Relaxed structures: S

In pure S, every S atom was replaced by O or Se. Each began in the structure of S, and the atoms and the lattice relaxed within its symmetry.

S (C2221), relaxed in BEEF-vdW (VASP):
{"group": "C222_1", "cell": {"a": 5.596, "b": 8.769, "c": 5.028}, "sites": [["S", "8c", 0.1516, 0.0896, 0.6414]]}

O (Cmcm), relaxed in rev-vdW-DF2 (VASP):
{"group": "Cmcm", "cell": {"a": 4.078, "b": 7.848, "c": 3.039}, "sites": [["O", "8g", 0.151, 0.095, 0.25]]}

O (Cmcm), relaxed in BEEF-vdW (VASP):
{"group": "Cmcm", "cell": {"a": 4.174, "b": 8.167, "c": 3.139}, "sites": [["O", "8g", 0.1474, 0.0924, 0.25]]}

O (Cmcm), relaxed in r2SCAN+D3(BJ) (GPAW):
{"group": "Cmcm", "cell": {"a": 4.048, "b": 7.95, "c": 2.986}, "sites": [["O", "8g", 0.1487, 0.0932, 0.25]]}

Se (C2221), relaxed in BEEF-vdW (VASP) (doubtful: it relaxed to a cell whose proportions differ from the given one's by over 8%):
{"group": "C222_1", "cell": {"a": 5.94, "b": 9.212, "c": 5.531}, "sites": [["Se", "8c", 0.1706, 0.0982, 0.6479]]}
